Relaxed structures: Y3CoAl3Sn2

Films of Y3CoAl3Sn2 with (10-10) faces were cut to different thicknesses. Each has the bulk's composition, and bare surfaces. Indices refer to the conventional cell of the ordered crystal (P-62m). The in-plane lattice was held at the bulk's, and all atoms relaxed.

Y3CoAl3Sn2 (P-62m), relaxed in PBEsol:
{"group": "P-62m", "cell": {"a": 7.146, "c": 4.226}, "sites": [["Al", "3f", 0, 0.782, 0], ["Co", "1b", 0, 0, 0.5], ["Sn", "2c", "1/3", "2/3", 0], ["Y", "3g", 0, 0.3849, 0.5]]}

Y3CoAl3Sn2 (P-62m), relaxed in r2SCAN+rVV10:
{"group": "P-62m", "cell": {"a": 7.183, "c": 4.258}, "sites": [["Al", "3g", 0, 0.7833, 0.5], ["Co", "1a", 0, 0, 0], ["Sn", "2d", "1/3", "2/3", 0.5], ["Y", "3f", 0, 0.3842, 0]]}

The (10-10) surface of Y3CoAl3Sn2 (P-62m), 6.2 Å film, relaxed in r2SCAN:
9
Lattice="7.2053 0 0 0 4.2691 0 0 0 17.7664" pbc="T T F"
Y 4.928 0 6.545
Sn -0.001 2.135 6.588
Al 2.817 2.135 7.593
Y 0.769 0 8.883
Co 3.67 0 8.883
Al 5.293 2.135 8.883
Al 2.817 2.135 10.174
Y 4.928 0 11.221
Sn -0.001 2.135 11.179

The (10-10) surface of Y3CoAl3Sn2 (P-62m), 6.2 Å film, relaxed in PBEsol:
9
Lattice="7.1463 0 0 0 4.2263 0 0 0 17.7664" pbc="T T F"
Y 4.879 0 6.563
Sn 0.002 2.113 6.598
Al 2.788 2.113 7.592
Y 0.76 0 8.883
Co 3.648 0 8.883
Al 5.266 2.113 8.883
Al 2.788 2.113 10.175
Y 4.879 0 11.204
Sn 0.002 2.113 11.169

The (10-10) surface of Y3CoAl3Sn2 (P-62m), 6.2 Å film, relaxed in r2SCAN+rVV10:
9
Lattice="7.1843 0 0 0 4.2578 0 0 0 17.7664" pbc="T T F"
Y 4.912 0 6.543
Sn 0.005 2.129 6.593
Al 2.805 2.129 7.593
Y 0.76 0 8.883
Co 3.665 0 8.883
Al 5.278 2.129 8.883
Al 2.805 2.129 10.174
Y 4.912 0 11.224
Sn 0.005 2.129 11.174

The (10-10) surface of Y3CoAl3Sn2 (P-62m), 12.4 Å film, relaxed in r2SCAN:
18
Lattice="7.2053 0 0 0 4.2691 0 0 0 23.9552" pbc="T T F"
Y 4.916 0 6.572
Sn 7.173 2.135 6.635
Al 2.816 2.135 7.58
Y 0.805 0 8.779
Al 5.217 2.135 8.847
Co 3.618 0 8.949
Al 2.843 2.135 10.218
Sn 0.02 2.135 10.932
Y 5.015 0 11.294
Y 1.413 0 12.661
Sn 3.622 2.135 13.023
Al 6.446 2.135 13.737
Co 0.015 0 15.006
Al 1.615 2.135 15.109
Y 4.408 0 15.177
Al 6.419 2.135 16.375
Sn 3.571 2.135 17.321
Y 1.314 0 17.383

The (10-10) surface of Y3CoAl3Sn2 (P-62m), 12.4 Å film, relaxed in PBEsol:
18
Lattice="7.1463 0 0 0 4.2263 0 0 0 23.9552" pbc="T T F"
Y 4.86 0 6.612
Sn 7.12 2.113 6.655
Al 2.784 2.113 7.604
Y 0.79 0 8.811
Al 5.186 2.113 8.871
Co 3.597 0 8.97
Al 2.815 2.113 10.245
Sn 0.023 2.113 10.938
Y 4.984 0 11.307
Y 1.411 0 12.649
Sn 3.596 2.113 13.017
Al 6.388 2.113 13.71
Co 0.024 0 14.985
Y 4.363 0 15.144
Al 1.613 2.113 15.084
Al 6.357 2.113 16.351
Y 1.287 0 17.343
Sn 3.546 2.113 17.3

The (10-10) surface of Y3CoAl3Sn2 (P-62m), 12.4 Å film, relaxed in r2SCAN+rVV10:
18
Lattice="7.1843 0 0 0 4.2578 0 0 0 23.9552" pbc="T T F"
Y 4.896 0 6.576
Sn 7.156 2.129 6.64
Al 2.804 2.129 7.588
Y 0.798 0 8.79
Al 5.204 2.129 8.855
Co 3.61 0 8.959
Al 2.835 2.129 10.226
Sn 0.021 2.129 10.933
Y 5.006 0 11.302
Y 1.414 0 12.653
Sn 3.613 2.129 13.022
Al 6.427 2.129 13.729
Co 0.018 0 14.996
Al 1.612 2.129 15.101
Y 4.39 0 15.165
Al 6.396 2.129 16.367
Sn 3.564 2.129 17.315
Y 1.304 0 17.379

The (10-10) surface of Y3CoAl3Sn2 (P-62m), 18.6 Å film, relaxed in r2SCAN:
27
Lattice="7.2053 0 0 0 4.2691 0 0 0 30.144" pbc="T T F"
Y 4.88 0 6.535
Sn 7.153 2.135 6.574
Al 2.793 2.135 7.521
Y 0.794 0 8.749
Al 5.201 2.135 8.806
Co 3.601 0 8.927
Al 2.827 2.135 10.161
Sn 0.008 2.135 10.909
Y 4.995 0 11.232
Y 1.421 0 12.635
Sn 3.634 2.135 13.008
Al 6.471 2.135 13.715
Co 0.045 0 15.072
Y 4.476 0 15.072
Al 1.59 2.135 15.072
Al 6.471 2.135 16.429
Sn 3.634 2.135 17.136
Y 1.421 0 17.509
Y 4.995 0 18.912
Sn 0.008 2.135 19.235
Al 2.827 2.135 19.983
Co 3.601 0 21.217
Al 5.201 2.135 21.338
Y 0.794 0 21.395
Al 2.793 2.135 22.623
Y 4.88 0 23.609
Sn 7.153 2.135 23.57

The (10-10) surface of Y3CoAl3Sn2 (P-62m), 18.6 Å film, relaxed in PBEsol:
27
Lattice="7.1463 0 0 0 4.2263 0 0 0 30.144" pbc="T T F"
Y 4.832 0 6.606
Sn 7.102 2.113 6.628
Al 2.762 2.113 7.582
Y 0.779 0 8.812
Al 5.174 2.113 8.861
Co 3.582 0 8.972
Al 2.799 2.113 10.222
Sn 0.012 2.113 10.941
Y 4.964 0 11.277
Y 1.411 0 12.655
Sn 3.601 2.113 13.021
Al 6.407 2.113 13.717
Co 0.04 0 15.072
Y 4.426 0 15.072
Al 1.584 2.113 15.072
Al 6.407 2.113 16.428
Sn 3.601 2.113 17.123
Y 1.411 0 17.489
Y 4.964 0 18.867
Sn 0.012 2.113 19.203
Al 2.799 2.113 19.922
Co 3.582 0 21.172
Y 0.779 0 21.332
Al 5.174 2.113 21.283
Al 2.762 2.113 22.562
Y 4.832 0 23.538
Sn 7.102 2.113 23.516

The (10-10) surface of Y3CoAl3Sn2 (P-62m), 18.6 Å film, relaxed in r2SCAN+rVV10:
27
Lattice="7.1843 0 0 0 4.2578 0 0 0 30.144" pbc="T T F"
Y 4.863 0 6.553
Sn 7.136 2.129 6.598
Al 2.781 2.129 7.545
Y 0.787 0 8.772
Al 5.188 2.129 8.827
Co 3.592 0 8.949
Al 2.818 2.129 10.184
Sn 0.009 2.129 10.922
Y 4.985 0 11.251
Y 1.42 0 12.64
Sn 3.623 2.129 13.014
Al 6.451 2.129 13.717
Co 0.045 0 15.072
Y 4.458 0 15.072
Al 1.589 2.129 15.072
Al 6.451 2.129 16.427
Sn 3.623 2.129 17.13
Y 1.42 0 17.504
Y 4.985 0 18.893
Sn 0.009 2.129 19.222
Al 2.818 2.129 19.96
Co 3.592 0 21.196
Al 5.188 2.129 21.317
Y 0.787 0 21.372
Al 2.781 2.129 22.6
Sn 7.136 2.129 23.546
Y 4.863 0 23.591
